Relaxed structures: K2HgSeTe

Films of K2HgSeTe were cut with (010) or (100) faces. Each has the bulk's composition, and bare surfaces. Indices refer to the conventional cell of the ordered crystal (P21/m). The in-plane lattice was held at the bulk's, and all atoms relaxed.

K2HgSeTe (P21/m), relaxed in PBEsol:
{"group": "P2_1/m", "cell": {"a": 8.312, "b": 4.531, "c": 10.226, "beta": 107.19}, "sites": [["Hg", "2e", 0.4945, 0.75, 0.7414], ["K", "2e", 0.1809, 0.75, 0.3967], ["K", "2e", 0.2076, 0.75, 0.963], ["Se", "2e", 0.19, 0.25, 0.1809], ["Te", "2e", 0.2862, 0.25, 0.6973]]}

K2HgSeTe (P21/m), relaxed in r2SCAN:
{"group": "P2_1/m", "cell": {"a": 8.394, "b": 4.583, "c": 10.283, "beta": 107.24}, "sites": [["Hg", "2e", 0.4962, 0.75, 0.7414], ["K", "2e", 0.18, 0.75, 0.3974], ["K", "2e", 0.2077, 0.75, 0.9624], ["Se", "2e", 0.1901, 0.25, 0.1812], ["Te", "2e", 0.2882, 0.25, 0.6979]]}

K2HgSeTe (P21/m), relaxed in r2SCAN+D3(BJ)-ATM:
{"group": "P2_1/m", "cell": {"a": 8.272, "b": 4.571, "c": 10.094, "beta": 106.37}, "sites": [["Hg", "2e", 0.4989, 0.25, 0.2615], ["K", "2e", 0.1768, 0.75, 0.3994], ["K", "2e", 0.2132, 0.75, 0.9638], ["Se", "2e", 0.183, 0.25, 0.1809], ["Te", "2e", 0.2915, 0.25, 0.6972]]}

The (010) surface of K2HgSeTe (P21/m), 9.1 Å film, relaxed in HSE06:
20
Lattice="10.4243 -0.0407 0 -2.538 8.1262 0 0 0 19.7976" pbc="T T F"
Se 1.268 1.957 6.246
Te 6.52 2.253 6.19
K -1.374 6.979 6.698
K 4.098 7.014 6.75
Hg 1.31 4.068 7.395
Hg 6.546 4.298 7.759
K 3.78 1.675 8.484
K 9.242 1.638 8.564
Te 1.37 6.29 8.766
Se 6.567 6.485 8.869
Se 1.319 1.6 10.928
Te 6.516 1.796 11.032
K -1.356 6.448 11.233
K 4.106 6.411 11.314
Hg 1.34 3.788 12.039
Hg 6.577 4.017 12.403
K 3.788 1.072 13.047
K 9.261 1.107 13.099
Te 1.367 5.833 13.608
Se 6.618 6.128 13.551

The (010) surface of K2HgSeTe (P21/m), 9.1 Å film, relaxed in PBEsol:
20
Lattice="10.2247 0.0016 0 -2.4571 7.9409 0 0 0 19.7976" pbc="T T F"
Se 1.289 1.859 6.185
Te 6.431 2.236 6.245
K -1.353 6.715 6.808
K 4.046 6.799 6.841
Hg 1.325 3.923 7.409
Hg 6.427 4.175 7.952
K 3.727 1.617 8.456
K 9.11 1.66 8.526
Te 1.356 6.064 8.899
Se 6.442 6.395 9.007
Se 1.325 1.548 10.79
Te 6.412 1.878 10.899
K -1.342 6.283 11.272
K 4.041 6.326 11.342
Hg 1.341 3.768 11.846
Hg 6.443 4.02 12.389
K 3.722 1.144 12.956
K 9.121 1.227 12.989
Te 1.337 5.706 13.552
Se 6.479 6.084 13.613

The (010) surface of K2HgSeTe (P21/m), 9.1 Å film, relaxed in r2SCAN:
20
Lattice="10.2792 -0.0056 0 -2.4758 8.0186 0 0 0 19.7976" pbc="T T F"
Se 1.26 1.843 6.192
Te 6.428 2.255 6.189
K -1.353 6.746 6.684
K 4.082 6.855 6.709
Hg 1.323 3.938 7.375
Hg 6.447 4.234 7.854
K 3.733 1.632 8.489
K 9.127 1.663 8.558
Te 1.386 6.132 8.802
Se 6.488 6.444 8.936
Se 1.315 1.569 10.862
Te 6.418 1.881 10.996
K -1.324 6.35 11.24
K 4.071 6.381 11.308
Hg 1.356 3.779 11.943
Hg 6.48 4.075 12.423
K 3.721 1.158 13.088
K 9.156 1.267 13.113
Te 1.376 5.758 13.608
Se 6.543 6.17 13.605

The (010) surface of K2HgSeTe (P21/m), 9.1 Å film, relaxed in r2SCAN+D3(BJ)-ATM:
20
Lattice="10.0943 0.049 0 -2.3885 7.9246 0 0 0 19.7976" pbc="T T F"
Se 1.229 1.763 6.145
Te 6.279 2.28 6.202
K -1.303 6.582 6.681
K 4.063 6.772 6.678
Hg 1.334 3.845 7.341
Hg 6.32 4.195 7.945
K 3.661 1.574 8.498
K 8.962 1.694 8.552
Te 1.421 6.003 8.819
Se 6.411 6.429 8.974
Se 1.294 1.545 10.824
Te 6.285 1.971 10.978
K -1.256 6.28 11.245
K 4.045 6.399 11.3
Hg 1.385 3.778 11.853
Hg 6.371 4.128 12.457
K 3.642 1.202 13.12
K 9.009 1.392 13.116
Te 1.427 5.694 13.595
Se 6.477 6.211 13.653

The (100) surface of K2HgSeTe (P21/m), 15.9 Å film, relaxed in HSE06:
20
Lattice="4.567 0 0 0 10.4242 0 0 0 26.0068" pbc="T T F"
Se 1.142 1.373 6.402
K 3.425 3.636 6.54
K 3.425 9.531 6.559
Te 1.142 6.59 7.258
Hg 1.142 1.389 8.924
Hg 3.425 6.537 8.925
Te 3.425 1.364 10.601
Se 3.425 6.491 11.441
K 1.142 8.808 11.368
K 1.142 4.233 11.576
K 3.425 1.179 14.431
K 3.425 7.028 14.639
Se 1.142 9.345 14.566
Te 1.142 4.047 15.406
Hg 3.425 4.022 17.083
Hg 1.142 9.299 17.082
Te 3.425 9.246 18.748
K 1.142 6.305 19.448
K 1.142 1.776 19.466
Se 3.425 4.039 19.605

The (100) surface of K2HgSeTe (P21/m), 15.9 Å film, relaxed in PBEsol:
20
Lattice="4.5314 0 0 0 10.2247 0 0 0 26.0068" pbc="T T F"
Se 1.133 1.341 6.463
K 3.399 3.564 6.724
K 3.399 9.342 6.748
Te 1.133 6.461 7.395
Hg 1.133 1.357 8.976
Hg 3.399 6.392 9.051
Te 3.399 1.316 10.646
K 1.133 8.613 11.329
K 1.133 4.116 11.578
Se 3.399 6.337 11.557
K 3.399 1.192 14.429
Se 1.133 9.196 14.45
K 3.399 6.92 14.678
Te 1.133 3.992 15.361
Hg 3.399 3.951 17.031
Hg 1.133 9.141 16.955
Te 3.399 9.072 18.611
K 1.133 1.744 19.283
K 1.133 6.191 19.259
Se 3.399 3.967 19.543

The (100) surface of K2HgSeTe (P21/m), 15.9 Å film, relaxed in r2SCAN:
20
Lattice="4.5838 0 0 0 10.2792 0 0 0 26.0068" pbc="T T F"
Se 1.146 1.355 6.388
K 3.438 3.599 6.649
K 3.438 9.386 6.678
Te 1.146 6.502 7.37
Hg 1.146 1.366 8.91
Hg 3.438 6.421 9.036
Te 3.438 1.316 10.595
K 1.146 8.66 11.308
K 1.146 4.119 11.572
Se 3.438 6.36 11.551
K 3.438 1.217 14.434
Se 1.146 9.256 14.456
K 3.438 6.956 14.699
Te 1.146 4.02 15.412
Hg 1.146 9.194 16.971
Hg 3.438 3.971 17.096
Te 3.438 9.114 18.636
K 1.146 6.229 19.329
K 1.146 1.737 19.357
Se 3.438 3.981 19.619

The (100) surface of K2HgSeTe (P21/m), 15.9 Å film, relaxed in r2SCAN+D3(BJ)-ATM:
20
Lattice="4.571 0 0 0 10.0946 0 0 0 26.0068" pbc="T T F"
Se 1.143 1.33 6.387
K 3.428 3.555 6.67
K 3.428 9.199 6.738
Te 1.143 6.381 7.458
Hg 1.143 1.335 8.906
Hg 3.428 6.269 9.12
Te 3.428 1.254 10.588
K 1.143 8.468 11.282
K 1.143 3.979 11.61
Se 3.428 6.192 11.627
K 3.428 1.261 14.397
Se 1.143 9.143 14.38
K 3.428 6.867 14.725
Te 1.143 3.987 15.419
Hg 1.143 9.066 16.886
Hg 3.428 3.905 17.101
Te 3.428 8.954 18.549
K 1.143 1.686 19.336
K 1.143 6.136 19.269
Se 3.428 3.91 19.62
